Relaxed structures: SrPt2Al

In SrPt2Al, every Pt atom was replaced by Ag or Au. Each began in the structure of SrPt2Al, and the atoms and the lattice relaxed within its symmetry.

SrPt2Al (R-3m), relaxed in PBEsol (our DFT code):
{"group": "R-3m", "cell": {"a": 4.319, "c": 15.947}, "sites": [["Al", "3b", 0, 0, 0.5], ["Pt", "6c", 0, 0, 0.2018], ["Sr", "3a", 0, 0, 0]]}

SrPt2Al (R-3m), relaxed in LDA (VASP):
{"group": "R-3m", "cell": {"a": 4.286, "c": 15.796}, "sites": [["Al", "3b", 0, 0, 0.5], ["Pt", "6c", 0, 0, 0.2029], ["Sr", "3a", 0, 0, 0]]}

SrPt2Al (R-3m), relaxed in r2SCAN+SOC (our DFT code):
{"group": "R-3m", "cell": {"a": 4.333, "c": 16.225}, "sites": [["Al", "3b", 0, 0, 0.5], ["Pt", "6c", 0, 0, 0.2004], ["Sr", "3a", 0, 0, 0]]}

SrPt2Al (R-3m), relaxed in optB88-vdW (CP2K):
{"group": "R-3m", "cell": {"a": 4.344, "c": 16.303}, "sites": [["Al", "3b", 0, 0, 0.5], ["Pt", "6c", 0, 0, 0.2046], ["Sr", "3a", 0, 0, 0]]}

SrAg2Al (R-3m), relaxed in PBEsol (our DFT code):
{"group": "R-3m", "cell": {"a": 4.543, "c": 16.058}, "sites": [["Ag", "6c", 0, 0, 0.1984], ["Al", "3b", 0, 0, 0.5], ["Sr", "3a", 0, 0, 0]]}

SrAg2Al (R-3m), relaxed in LDA (VASP):
{"group": "R-3m", "cell": {"a": 4.493, "c": 15.843}, "sites": [["Ag", "6c", 0, 0, 0.1987], ["Al", "3b", 0, 0, 0.5], ["Sr", "3a", 0, 0, 0]]}

SrAg2Al (R-3m), relaxed in r2SCAN+SOC (our DFT code):
{"group": "R-3m", "cell": {"a": 4.58, "c": 16.296}, "sites": [["Ag", "6c", 0, 0, 0.1975], ["Al", "3b", 0, 0, 0.5], ["Sr", "3a", 0, 0, 0]]}

SrAg2Al (R-3m), relaxed in optB88-vdW (CP2K):
{"group": "R-3m", "cell": {"a": 4.625, "c": 16.11}, "sites": [["Ag", "6c", 0, 0, 0.2028], ["Al", "3b", 0, 0, 0.5], ["Sr", "3a", 0, 0, 0]]}

SrAu2Al (R-3m), relaxed in PBEsol (our DFT code):
{"group": "R-3m", "cell": {"a": 4.461, "c": 16.154}, "sites": [["Al", "3b", 0, 0, 0.5], ["Au", "6c", 0, 0, 0.2029], ["Sr", "3a", 0, 0, 0]]}

SrAu2Al (R-3m), relaxed in LDA (VASP):
{"group": "R-3m", "cell": {"a": 4.425, "c": 15.973}, "sites": [["Al", "3b", 0, 0, 0.5], ["Au", "6c", 0, 0, 0.2034], ["Sr", "3a", 0, 0, 0]]}

SrAu2Al (R-3m), relaxed in r2SCAN+SOC (our DFT code):
{"group": "R-3m", "cell": {"a": 4.46, "c": 16.442}, "sites": [["Al", "3b", 0, 0, 0.5], ["Au", "6c", 0, 0, 0.2022], ["Sr", "3a", 0, 0, 0]]}

SrAu2Al (R-3m), relaxed in optB88-vdW (CP2K):
{"group": "R-3m", "cell": {"a": 4.503, "c": 16.346}, "sites": [["Al", "3b", 0, 0, 0.5], ["Au", "6c", 0, 0, 0.2062], ["Sr", "3a", 0, 0, 0]]}

SrAu2Al (R-3m), held on the lattice of SrPt2Al, relaxed in r2SCAN (our DFT code):
{"group": "R-3m", "cell": {"a": 4.328, "c": 16.233}, "sites": [["Al", "3b", 0, 0, 0.5], ["Au", "6c", 0, 0, 0.2073], ["Sr", "3a", 0, 0, 0]]}

SrAu2Al (R-3m), held on the lattice of SrPt2Al, relaxed in PBEsol (our DFT code):
{"group": "R-3m", "cell": {"a": 4.319, "c": 15.947}, "sites": [["Al", "3b", 0, 0, 0.5], ["Au", "6c", 0, 0, 0.2074], ["Sr", "3a", 0, 0, 0]]}

SrAu2Al (R-3m), held on the lattice of SrPt2Al, relaxed in LDA (VASP):
{"group": "R-3m", "cell": {"a": 4.285, "c": 15.799}, "sites": [["Al", "3b", 0, 0, 0.5], ["Au", "6c", 0, 0, 0.208], ["Sr", "3a", 0, 0, 0]]}

SrAu2Al (R-3m), held on the lattice of SrPt2Al, relaxed in r2SCAN+SOC (our DFT code):
{"group": "R-3m", "cell": {"a": 4.333, "c": 16.222}, "sites": [["Al", "3b", 0, 0, 0.5], ["Au", "6c", 0, 0, 0.206], ["Sr", "3a", 0, 0, 0]]}

SrAu2Al (R-3m), held on the lattice of SrPt2Al, relaxed in optB88-vdW (CP2K):
{"group": "R-3m", "cell": {"a": 4.345, "c": 16.307}, "sites": [["Al", "3b", 0, 0, 0.5], ["Au", "6c", 0, 0, 0.2104], ["Sr", "3a", 0, 0, 0]]}
